Relaxed structures: Mg2Pb2SnS5

In Mg2Pb2SnS5, one Mg atom in 6 was replaced by Na, Al or Ag. All runs used one cell of 30 atoms, in which the atoms and the lattice relaxed.

Mg2Pb2SnS5 (C2/m), relaxed in r2SCAN:
{"group": "C2/m", "cell": {"a": 6.855, "b": 3.958, "c": 16.784, "beta": 97.83}, "sites": [["Mg", "4i", 0.1958, 0.5, 0.0874], ["Pb", "4i", 0.0941, 0, 0.2845], ["S", "2a", 0, 0, 0], ["S", "4i", 0.1094, 0.5, 0.8293], ["S", "4i", 0.2012, 0, 0.6041], ["Sn", "2d", 0, 0.5, 0.5]]}

Mg2Pb2SnS5 (C2/m), relaxed in PBEsol:
{"group": "C2/m", "cell": {"a": 6.807, "b": 3.929, "c": 16.59, "beta": 97.87}, "sites": [["Mg", "4i", 0.1959, 0.5, 0.0877], ["Pb", "4i", 0.0942, 0, 0.2849], ["S", "2a", 0, 0, 0], ["S", "4i", 0.1091, 0.5, 0.8287], ["S", "4i", 0.201, 0, 0.6039], ["Sn", "2d", 0, 0.5, 0.5]]}

Na substituting for Mg in Mg2Pb2SnS5 (C2/m), 1 in 6, relaxed in r2SCAN:
30
Lattice="-5.9251 -3.4208 0.0003 5.9254 -3.4214 -0.0001 1.9744 1.1399 16.7472" pbc="T T T"
Na -3.949 -2.28 1.431
Mg 0.001 -2.28 1.383
Mg 3.951 -2.281 1.383
S -0.129 -4.488 2.955
S 1.974 -1.289 2.955
S -1.846 -1.066 2.955
Pb -1.99 -3.406 4.692
Pb 1.981 -3.442 4.692
Pb 0.027 0.016 4.69
S -0.005 -2.283 6.658
S 3.946 -2.284 6.658
S -3.954 -2.283 6.87
Sn -1.972 -1.138 8.326
Sn 0.005 -4.561 8.393
Sn 1.978 -1.136 8.393
S -1.999 -3.451 10.103
S 1.937 -3.427 10.103
S 0.059 0.034 10.105
Pb -3.952 -2.282 11.966
Pb -0.011 -2.282 12.02
Pb 3.943 -2.289 12.02
S -0.01 -4.557 13.805
S 1.974 -1.151 13.805
S -1.968 -1.136 13.946
Mg -1.973 -3.402 15.32
Mg 1.993 -3.429 15.32
Mg -0.02 -0.012 15.323
S 0.121 -2.351 16.69
S 3.95 -2.142 16.69
S 1.855 1.071 16.684

Na substituting for Mg in Mg2Pb2SnS5 (C2/m), 1 in 6, relaxed in PBEsol:
30
Lattice="-5.8746 -3.3917 0.0005 5.876 -3.394 -0.0002 1.9572 1.13 16.5706" pbc="T T T"
Na -3.916 -2.261 1.427
Mg 0.001 -2.261 1.385
Mg 3.918 -2.263 1.385
S -0.122 -4.454 2.931
S 1.958 -1.273 2.93
S -1.837 -1.06 2.925
Pb -1.982 -3.371 4.663
Pb 1.966 -3.425 4.662
Pb 0.034 0.02 4.659
S 0 -2.267 6.592
S 3.913 -2.26 6.592
S -3.923 -2.265 6.747
Sn -0.002 -4.523 8.288
Sn -1.956 -1.13 8.272
Sn 1.958 -1.135 8.288
S -1.969 -3.408 9.993
S 1.94 -3.395 9.993
S 0.031 0.018 9.995
Pb -3.922 -2.264 11.856
Pb -0.007 -2.264 11.876
Pb 3.911 -2.268 11.876
S 0 -4.522 13.663
S 1.96 -1.133 13.663
S -1.956 -1.129 13.765
Mg -1.958 -3.373 15.155
Mg 1.976 -3.403 15.154
Mg -0.018 -0.011 15.155
S 0.111 -2.327 16.509
S 3.916 -2.134 16.509
S 1.848 1.067 16.509

Al substituting for Mg in Mg2Pb2SnS5 (C2/m), 1 in 6, relaxed in r2SCAN:
30
Lattice="-5.825 -3.3631 0.0109 5.8165 -3.3483 -0.0054 1.9181 1.1074 17.1573" pbc="T T T"
S 1.94 -3.487 0.04
S -2.058 -3.288 0.046
S -5.682 -3.28 0.076
Al -3.886 -2.244 1.511
Mg 0.002 -2.232 1.495
Mg 3.884 -2.23 1.49
S 0.132 -4.539 2.779
S -2.076 -1.199 2.76
S 1.952 -0.965 2.774
Pb -1.921 -3.371 4.911
Pb 1.937 -3.326 4.906
Pb -0.036 -0.021 4.907
S -3.903 -2.254 6.5
S 0 -2.24 6.84
S 3.877 -2.228 6.835
Sn -0.023 -4.481 8.613
Sn 1.924 -1.128 8.607
Sn -1.961 -1.132 8.652
S -1.902 -3.378 10.414
S 1.94 -3.307 10.409
S -0.088 -0.051 10.381
Pb -3.921 -2.264 12.322
Pb -0.009 -2.263 12.302
Pb 3.852 -2.224 12.297
S -1.994 -1.151 14.224
S -0.016 -4.498 14.365
S 1.913 -1.113 14.359
Mg 1.951 -3.389 15.645
Mg -0.088 -0.051 15.628
Mg -1.968 -3.327 15.651

Al substituting for Mg in Mg2Pb2SnS5 (C2/m), 1 in 6, relaxed in PBEsol:
30
Lattice="-5.7864 -3.3408 0.014 5.7779 -3.326 -0.007 1.8982 1.0959 16.9246" pbc="T T T"
S 1.923 -3.473 0.058
S -5.656 -3.265 0.078
S -2.055 -3.265 0.065
Al -3.858 -2.227 1.494
Mg -0.002 -2.221 1.483
Mg 3.854 -2.217 1.476
S 0.115 -4.509 2.77
S -2.052 -1.185 2.761
S 1.93 -0.972 2.763
Pb 1.922 -3.308 4.845
Pb -0.028 -0.016 4.842
Pb -1.912 -3.348 4.852
S -3.877 -2.239 6.528
S -0.009 -2.227 6.723
S 3.845 -2.22 6.716
Sn -0.014 -4.455 8.49
Sn -1.955 -1.129 8.492
Sn 1.913 -1.111 8.483
S -0.061 -0.035 10.239
S -1.921 -3.346 10.265
S 1.92 -3.316 10.258
Pb -3.898 -2.251 12.109
Pb -0.013 -2.25 12.13
Pb 3.823 -2.212 12.123
S -1.972 -1.139 14.022
S 1.895 -1.121 14.15
S -0.032 -4.465 14.157
Mg 1.931 -3.371 15.419
Mg -1.962 -3.308 15.426
Mg -0.078 -0.045 15.414

Ag substituting for Mg in Mg2Pb2SnS5 (C2/m), 1 in 6, relaxed in r2SCAN:
30
Lattice="-5.9139 -3.4144 0 5.9146 -3.4155 0 1.9713 1.1381 16.7007" pbc="T T T"
Ag -3.941 -2.275 1.394
Mg 0.001 -2.276 1.392
Mg 3.944 -2.277 1.392
S -0.102 -4.494 2.923
S 1.972 -1.257 2.923
S -1.867 -1.078 2.924
Pb -1.984 -3.4 4.662
Pb 1.979 -3.434 4.662
Pb 0.028 0.016 4.66
S -0.004 -2.278 6.633
S 3.939 -2.28 6.633
S -3.948 -2.279 6.824
Sn -1.968 -1.136 8.301
Sn 0.004 -4.553 8.359
Sn 1.974 -1.136 8.359
S -1.992 -3.44 10.077
S 1.94 -3.42 10.077
S 0.051 0.029 10.077
Pb -3.95 -2.28 11.937
Pb -0.006 -2.281 11.992
Pb 3.936 -2.28 11.992
S -0.007 -4.548 13.793
S 1.972 -1.147 13.793
S -1.965 -1.134 13.906
Mg -1.97 -3.381 15.293
Mg 2.002 -3.431 15.293
Mg -0.033 -0.019 15.295
S 0.1 -2.335 16.667
S 3.942 -2.162 16.667
S 1.871 1.08 16.661

Ag substituting for Mg in Mg2Pb2SnS5 (C2/m), 1 in 6, relaxed in PBEsol:
30
Lattice="-5.8568 -3.3814 -0.0001 5.8588 -3.3849 0 1.9524 1.1272 16.5182" pbc="T T T"
Ag -3.902 -2.253 1.365
Mg 0.001 -2.255 1.398
Mg 3.907 -2.256 1.398
S -0.066 -4.472 2.882
S 1.953 -1.206 2.882
S -1.887 -1.089 2.876
Pb -1.961 -3.367 4.625
Pb 1.962 -3.4 4.625
Pb 0.022 0.013 4.622
S -0.001 -2.26 6.566
S 3.901 -2.255 6.566
S -3.912 -2.259 6.677
Sn -1.951 -1.126 8.24
Sn -0.001 -4.511 8.25
Sn 1.952 -1.13 8.251
S -1.958 -3.393 9.963
S 1.941 -3.384 9.963
S 0.022 0.013 9.967
Pb -3.915 -2.26 11.826
Pb -0.002 -2.261 11.848
Pb 3.9 -2.256 11.848
S 0.004 -4.509 13.658
S -1.949 -1.125 13.724
S 1.956 -1.127 13.658
Mg 1.983 -3.4 15.128
Mg -1.951 -3.349 15.128
Mg -0.028 -0.016 15.129
S 0.078 -2.301 16.495
S 3.905 -2.167 16.495
S 1.876 1.083 16.496
